Ti2ZnGa5 (Cmmm)

Ti2ZnGa5 was derived from HfGa3 (I4/mmm) by replacing 16.7% of the Ga by Zn in an ordered pattern, then replacing Hf by Ti.

Method
The geometry is from PBEsol (420 eV cutoff) under symmetry constraints. Values from the hybrid HSE06, the hybrid HISS+SOC and the machine-learned potential PET-MAD-S 1.6 follow a separate relaxation.

Computing times, on virtual CPUs of a shared AMD EPYC server
Method | k-points | One run
PBEsol | 8×8×7 | 39 s on 1 CPU
r2SCAN | 8×8×7 | 29 s on 1 CPU
HSE06 | 7×7×6 | 50 s on 6 CPUs
HISS+SOC | 7×7×6 | 3 min on 16 CPUs
PET-MAD-S 1.6 | n/a | 1.5 s on 1 CPU
One run is the wall time to compute the 8-atom cell from scratch, at fixed geometry with those k-points, plus any analysis of its bands, orbitals and charges, which differs between methods.

HSE06 tends to make a metal's bands too wide and its moments too large, so a GGA is often nearer to measurement. HISS+SOC tends to make a metal's bands too wide and its moments too large, so a GGA is often nearer to measurement. HISS is a doubly range-separated hybrid on PBE, with exact exchange only at middle range. The density of states is a broadened average over interpolated bands, and can be 20% or more from the value at the Fermi level itself.

Properties
Property | Method and value
Formation energy (eV/atom) | PBEsol gives −0.362, HSE06 gives −0.330, PET-MAD-S 1.6 gives −0.338
Volume per atom (Å³) | PBEsol gives 15.17, HSE06 gives 15.53, HISS+SOC gives 15.26, PET-MAD-S 1.6 gives 15.37
Bulk modulus (GPa) | PBEsol gives 112, PET-MAD-S 1.6 gives 97
Density of states at E_F (states/eV per atom) | PBEsol gives 0.57, HSE06 gives 0.40, HISS+SOC gives 0.37
Shear modulus (GPa) | PBEsol gives 78, PET-MAD-S 1.6 gives 67
Debye temperature from elasticity (K) | PBEsol gives 445, PET-MAD-S 1.6 gives 413

It has no band gap in PBEsol, and the states at the Fermi level are mainly Ti d and Ga p. It has none in HSE06 or HISS+SOC either.

Stability
At 0 K, PBEsol finds no imaginary vibration at the zone centre.

Structure
The crystal is orthorhombic, Cmmm (No. 65), with a = 5.328 Å, b = 8.563 Å, c = 5.319 Å. Its sites are Zn 2b (0, 1/2, 0); Ga 2d (0, 0, 1/2), 8m (1/4, 1/4, 0.247); Ti 2a (0, 0, 0), 2c (0, 1/2, 1/2).